Tetragonal YScPd2 from first principles

The starting structure is a calculated one from the Alexandria database (agm001123523).

Method
We optimised the atoms and lattice with plane-wave r2SCAN in VASP, keeping the symmetry. We then ran the hybrid HSE06 (VASP) on the result. For comparison we relaxed it with PBEsol (GPAW) and the machine-learned potential PET-MAD-S 1.6.

Computing times, on virtual CPUs of a shared Intel Xeon server
Method | k-points | One run
r2SCAN (VASP) | 11×11×5 | not given
r2SCAN (GPAW) | 11×11×5 | 1.8 min on 8 CPUs
PBEsol (GPAW) | 11×11×5 | 1.7 min on 2 CPUs
MS-PBEl (VASP) | 11×11×5 | not given
r2SCAN+rVV10 (VASP) | 11×11×5 | not given
HSE06 (VASP) | 12×12×6 | not given
PET-MAD-S 1.6 | n/a | under 1 s on 1 CPU
PBEsol+DMFT (w2dynamics) | 10×10×6 | not given
One run is the wall time to compute the 4-atom cell from scratch, at fixed geometry with those k-points, plus any analysis of its bands, orbitals and charges, which differs between methods. HSE06 (VASP) takes its exact exchange from every second k-point along each axis. DMFT's k-points and times are for primitive cells, which can have fewer atoms, and one run covers its bands and all the iterations of its loop.

The Fermi velocity is from interpolated bands, which at times puts it 10 to 20% too low. HSE06 tends to make a metal's bands too wide and its moments too large, so a GGA is often nearer to measurement. The density of states is a broadened average over interpolated bands, and can be 20% or more from the value at the Fermi level itself.

Properties
Property | r2SCAN | HSE06 | PBEsol | PET-MAD-S 1.6
Formation energy (eV/atom) | −0.913 | n/a | −0.875 | −0.910
Volume per atom (Å³) | 19.64 | n/a | 19.02 | 19.66
Bulk modulus (GPa) | n/a | n/a | n/a | 86
Density of states at E_F (states/eV per atom) | 0.60 | 0.44 | 0.66 | n/a
Highest phonon at Γ (cm⁻¹) | n/a | n/a | 235 | 222
Mean Fermi velocity (10⁵ m/s) | 6.2 | 8.3 | 5.6 | n/a

It has no band gap in r2SCAN, and the states at the Fermi level are mainly Sc d, Pd p and Pd d. It has none in HSE06 either. Dynamical mean-field theory (PBEsol+DMFT in w2dynamics; U = 5.1 eV and J = 0.7 eV on Pd d) describes the paramagnet at 600 K. Such results depend on U and J. The paramagnet is a Fermi liquid. It has a mass enhancement of 1.0 and no large unscreened d moment.

Stability
At 0 K, PBEsol finds no imaginary vibration at the zone centre.

Structure
The crystal is tetragonal (P4/mmm). Its primitive cell in POSCAR format:
YScPd2
1.0
3.3662 0 0
0 3.3662 0
0 0 6.9325
Sc Y Pd
1 1 2
Direct
0 0 0.5
0 0 0
0.5 0.5 0.2739
0.5 0.5 0.7261